Relaxed structures: Ga4Al2AsSb5

Films of Ga4Al2AsSb5 with (100) faces were cut to different thicknesses. Each has the bulk's composition, and bare surfaces. Indices refer to the conventional cell of the ordered crystal (C2). The in-plane lattice was held at the bulk's, and all atoms relaxed.

The (100) surface of Ga4Al2AsSb5 (C2), 6.4 Å film, relaxed in HSE06:
12
Lattice="6.0586 0.0004 0 -0.0006 8.6112 0 0 0 17.2644" pbc="T T F"
Sb 2.498 0.061 6.23
Sb 2.498 4.24 6.23
Ga 3.749 6.456 6.914
Al 3.928 2.15 6.993
Ga 1.236 0.098 8.632
As 5.78 2.15 8.632
Ga 1.236 4.202 8.632
Sb 5.769 6.456 8.632
Al 3.928 2.15 10.271
Ga 3.749 6.456 10.35
Sb 2.498 0.061 11.034
Sb 2.498 4.24 11.034

The (100) surface of Ga4Al2AsSb5 (C2), 6.4 Å film, relaxed in PBEsol:
12
Lattice="6.0402 0.0005 0 -0.0004 8.5679 0 0 0 17.2644" pbc="T T F"
Sb 2.476 0.051 6.225
Sb 2.476 4.228 6.225
Al 3.89 2.14 7.04
Ga 3.723 6.423 6.973
Ga 1.286 0.111 8.632
As 5.776 2.14 8.632
Ga 1.286 4.168 8.632
Sb 5.773 6.424 8.632
Al 3.889 2.14 10.224
Ga 3.723 6.424 10.291
Sb 2.476 0.051 11.038
Sb 2.476 4.228 11.038

The (100) surface of Ga4Al2AsSb5 (C2), 6.4 Å film, relaxed in r2SCAN:
12
Lattice="6.0649 0.0004 0 -0.0006 8.5931 0 0 0 17.2644" pbc="T T F"
Sb 2.501 0.058 6.231
Sb 2.5 4.233 6.231
Ga 3.749 6.442 6.917
Al 3.938 2.146 6.992
Ga 1.238 0.095 8.632
As 5.789 2.146 8.632
Ga 1.238 4.196 8.632
Sb 5.767 6.442 8.632
Al 3.938 2.146 10.272
Ga 3.749 6.442 10.347
Sb 2.501 0.058 11.033
Sb 2.5 4.233 11.033

The (100) surface of Ga4Al2AsSb5 (C2), 12.8 Å film, relaxed in HSE06:
24
Lattice="6.0586 0.0004 0 -0.0006 8.6112 0 0 0 23.6788" pbc="T T F"
Sb 2.443 0.071 6.223
Sb 2.446 4.229 6.211
Ga 3.622 6.454 6.979
Al 3.808 2.152 7.11
Ga 1.061 0.088 8.52
Ga 1.08 4.211 8.516
Sb 5.664 6.449 8.616
As 5.684 2.156 8.679
Sb 2.611 0.032 10.704
Al 4.235 2.145 10.717
Sb 2.6 4.269 10.724
Ga 4.108 6.459 10.77
Ga 1.079 4.297 12.908
Al 1.206 0 12.961
Sb 5.641 2.113 12.974
Sb 5.629 6.487 12.954
As 2.654 8.6 14.999
Sb 2.634 4.307 15.062
Ga 4.09 2.057 15.159
Ga 4.11 6.546 15.162
Al 0.778 8.604 16.568
Ga 0.593 4.302 16.7
Sb 5.472 2.074 17.456
Sb 5.475 6.528 17.467

The (100) surface of Ga4Al2AsSb5 (C2), 12.8 Å film, relaxed in PBEsol:
24
Lattice="6.0402 0.0005 0 -0.0004 8.5679 0 0 0 23.6788" pbc="T T F"
Sb 2.427 0.067 6.239
Sb 2.429 4.211 6.229
Ga 3.597 6.422 7.019
Al 3.781 2.142 7.157
Ga 1.062 0.085 8.531
Ga 1.086 4.192 8.531
Sb 5.649 6.415 8.628
As 5.684 2.148 8.69
Sb 2.607 0.033 10.699
Al 4.236 2.136 10.718
Sb 2.592 4.248 10.731
Ga 4.094 6.426 10.771
Ga 1.074 4.277 12.908
Sb 5.612 6.455 12.948
Sb 5.627 2.102 12.979
Al 1.215 8.566 12.96
As 2.664 8.555 14.988
Ga 4.082 2.05 15.148
Sb 2.629 4.288 15.05
Ga 4.106 6.51 15.147
Al 0.76 8.561 16.521
Ga 0.576 4.28 16.66
Sb 5.447 2.067 17.439
Sb 5.449 6.492 17.449

The (100) surface of Ga4Al2AsSb5 (C2), 12.8 Å film, relaxed in r2SCAN:
24
Lattice="6.0649 0.0004 0 -0.0006 8.5931 0 0 0 23.6788" pbc="T T F"
Sb 2.442 0.066 6.231
Sb 2.446 4.225 6.221
Ga 3.624 6.441 6.985
Al 3.818 2.147 7.104
Ga 1.062 0.087 8.528
Ga 1.081 4.202 8.524
Sb 5.667 6.435 8.613
As 5.692 2.152 8.673
Sb 2.616 0.031 10.707
Al 4.245 2.142 10.711
Sb 2.6 4.261 10.73
Ga 4.111 6.444 10.765
Ga 1.078 4.29 12.913
Sb 5.632 6.473 12.949
Sb 5.648 2.109 12.971
Al 1.213 8.592 12.967
As 2.659 8.582 15.005
Sb 2.634 4.299 15.066
Ga 4.094 2.053 15.151
Ga 4.113 6.531 15.154
Al 0.785 8.586 16.574
Ga 0.591 4.292 16.693
Sb 5.475 2.075 17.448
Sb 5.478 6.509 17.458

The (100) surface of Ga4Al2AsSb5 (C2), 19.2 Å film, relaxed in HSE06:
36
Lattice="6.0586 0.0004 0 -0.0006 8.6112 0 0 0 30.0932" pbc="T T F"
Sb 2.406 0.072 6.226
Sb 2.414 4.229 6.199
Ga 3.591 6.454 6.964
Al 3.778 2.153 7.094
Ga 1.032 0.089 8.528
Ga 1.055 4.21 8.509
Sb 5.636 6.449 8.594
As 5.654 2.157 8.661
Sb 2.573 0.03 10.723
Al 4.197 2.142 10.689
Sb 2.568 4.269 10.72
Ga 4.073 6.461 10.738
Sb 5.623 2.109 12.927
Ga 1.038 4.298 12.903
Sb 5.605 6.49 12.912
Al 1.176 8.609 12.999
Ga 4.028 2.065 15.045
Sb 2.573 4.3 15.046
Ga 4.027 6.536 15.048
As 2.601 8.606 15.046
Al 1.176 8.603 17.094
Sb 5.605 2.111 17.181
Ga 1.038 4.302 17.189
Sb 5.623 6.492 17.165
Ga 4.073 2.14 19.355
Sb 2.568 4.331 19.373
Al 4.197 6.459 19.404
Sb 2.573 8.57 19.37
As 5.654 6.444 21.432
Sb 5.637 2.152 21.498
Ga 1.055 4.39 21.584
Ga 1.031 8.511 21.565
Al 3.778 6.448 22.999
Ga 3.592 2.147 23.129
Sb 2.414 4.371 23.894
Sb 2.405 8.529 23.867

The (100) surface of Ga4Al2AsSb5 (C2), 19.2 Å film, relaxed in PBEsol:
36
Lattice="6.0402 0.0005 0 -0.0004 8.5679 0 0 0 30.0932" pbc="T T F"
Sb 2.396 4.213 6.228
Sb 2.388 0.069 6.257
Ga 3.565 6.422 7.017
Al 3.751 2.145 7.152
Ga 1.062 4.192 8.536
Ga 1.032 0.087 8.555
Sb 5.623 6.415 8.616
As 5.653 2.149 8.684
Sb 2.567 0.031 10.734
Al 4.195 2.132 10.701
Sb 2.56 4.249 10.739
Ga 4.058 6.428 10.747
Sb 5.609 2.099 12.944
Ga 1.032 4.279 12.911
Sb 5.584 6.458 12.916
Al 1.181 8.564 13.009
Ga 4.015 2.058 15.048
Sb 2.561 4.279 15.046
Ga 4.015 6.499 15.045
As 2.605 8.563 15.046
Sb 5.609 6.459 17.149
Al 1.181 8.561 17.084
Sb 5.584 2.101 17.177
Ga 1.033 4.278 17.182
Ga 4.059 2.13 19.346
Sb 2.56 4.309 19.354
Al 4.195 6.425 19.392
Sb 2.567 8.527 19.359
As 5.654 6.409 21.409
Sb 5.624 2.143 21.477
Ga 1.032 8.47 21.538
Ga 1.063 4.365 21.556
Al 3.752 6.413 22.94
Ga 3.565 2.135 23.076
Sb 2.388 8.488 23.836
Sb 2.397 4.345 23.865

The (100) surface of Ga4Al2AsSb5 (C2), 19.2 Å film, relaxed in r2SCAN:
36
Lattice="6.0649 0.0004 0 -0.0006 8.5931 0 0 0 30.0932" pbc="T T F"
Sb 2.406 0.067 6.236
Sb 2.414 4.226 6.21
Ga 3.592 6.441 6.974
Al 3.788 2.149 7.092
Ga 1.032 0.089 8.537
Ga 1.055 4.202 8.519
Sb 5.639 6.435 8.595
As 5.661 2.153 8.659
Sb 2.577 0.03 10.727
Al 4.207 2.138 10.687
Sb 2.568 4.261 10.726
Ga 4.075 6.447 10.738
Sb 5.63 2.105 12.932
Ga 1.038 4.291 12.907
Sb 5.607 6.476 12.912
Al 1.182 8.59 13.005
Ga 4.032 2.062 15.045
Sb 2.573 4.291 15.046
Ga 4.032 6.52 15.048
As 2.609 8.588 15.046
Al 1.182 8.586 17.088
Sb 5.608 2.107 17.181
Ga 1.038 4.291 17.186
Sb 5.63 6.478 17.161
Ga 4.076 2.136 19.355
Sb 2.569 4.321 19.367
Al 4.207 6.445 19.405
Sb 2.576 8.553 19.366
As 5.661 6.43 21.433
Sb 5.639 2.148 21.498
Ga 1.055 4.38 21.574
Ga 1.032 8.494 21.556
Al 3.788 6.434 23.001
Ga 3.593 2.141 23.119
Sb 2.414 4.357 23.883
Sb 2.405 8.515 23.857
